RuIrCuAl3 (P2/m)

The starting structure is that of Al2Cu (P4/mmm), with 1/4 of the Al replaced by Ir and 1/2 of the Cu replaced by Ru in one ordered arrangement.

Structure relaxed by PBEsol in our DFT code. Relaxed separately: the machine-learned potential SevenNet-0.

Computing times, on virtual CPUs of a shared Intel Xeon server
Method | k-points | One run
PBEsol (our DFT code) | 8×8×7 | 73 s on 1 CPU
r2SCAN (our DFT code) | 8×8×7 | 79 s on 1 CPU
v2-sregTM (VASP) | 8×8×7 | not given
HSE06 (our DFT code) | 7×7×6 | 1.8 min on 2 CPUs
SevenNet-0 | n/a | under 1 s on 1 CPU
One run is the wall time to compute the 6-atom cell from scratch, at fixed geometry with those k-points, plus any analysis of its bands, orbitals and charges, which differs between methods.

The plasma energy is the unscreened one, from the bands' slopes on the Fermi surface, which was sampled on a fine grid of its own, and not on the k-mesh. It is not the plasmon's energy, which is shifted by transitions between bands. Among metals that have been measured, Drude fits to optical data mostly come within 10% of such values for simple and noble metals. They are up to about 40% lower for transition metals and their compounds, and lower still for strongly correlated ones. The mean over directions is a root mean square. Spin-orbit coupling can matter with Ir: in tests on metals with 5d elements, it lowered the plasma energy by 5% typically and 17% at most. The resistivity is only the part that phonons cause in a perfect, ordered crystal, by the Boltzmann equation with harmonic phonons and no thermal expansion. In tests, half of 74 compounds measured 1.1 to 2 times r2SCAN's value, or 1.2 to 2.1 times PBEsol's, in part from their defects. A quarter measured more, carbides often several times as much, and a few about a third less than was computed. Spin-orbit coupling is left out, and can matter with Ir: in tests with Ta, W, Re, Ir and Pt, leaving it out put the resistivity 4 to 36% low. The mean over directions is the inverse of the mean conductivity, and is near a polycrystal's value.

The crystal is monoclinic (P2/m). Its primitive cell in POSCAR format:
RuIrCuAl3
1.0
5.0028 0 -0.7158
0 4.0739 0
-2.3593 0 5.072
Al Cu Ru Ir
3 1 1 1
Direct
0.0843 0.5 0.2882
0.5 0 0
0.9157 0.5 0.7118
0.5 0 0.5
0 0 0
0 0 0.5

At 0 K, PBEsol finds no imaginary vibration in a supercell of 72 atoms.

Property | Method and value
Formation energy (eV/atom) | PBEsol gives −0.395, SevenNet-0 gives −0.494
Volume per atom (Å³) | PBEsol gives 16.08, SevenNet-0 gives 16.46
Resistivity from phonons at 300 K (mean over directions), in μΩ cm | PBEsol gives 10.0
Drude plasma energy (mean over directions), in eV | PBEsol gives 5.50

It has no band gap in PBEsol. It has none in HSE06 either.